Relaxed structures: Y6InGaN8

In Y6InGaN8, every Ga atom was replaced by B or Al. Each began in the structure of Y6InGaN8, and the atoms and the lattice relaxed within its symmetry.

Y6InAlN8 (C2/m), relaxed in LDA (VASP):
{"group": "C2/m", "cell": {"a": 21.517, "b": 3.358, "c": 5.802, "beta": 94.9}, "sites": [["Al", "2a", 0, 0, 0], ["In", "2d", 0, 0.5, 0.5], ["N", "4i", 0.0549, 0.5, 0.1733], ["N", "4i", 0.0562, 0, 0.7062], ["N", "4i", 0.1835, 0.5, 0.559], ["N", "4i", 0.1855, 0, 0.0665], ["Y", "4i", 0.1183, 0, 0.3731], ["Y", "4i", 0.1191, 0.5, 0.8759], ["Y", "4i", 0.25, 0.5, 0.2502]]}
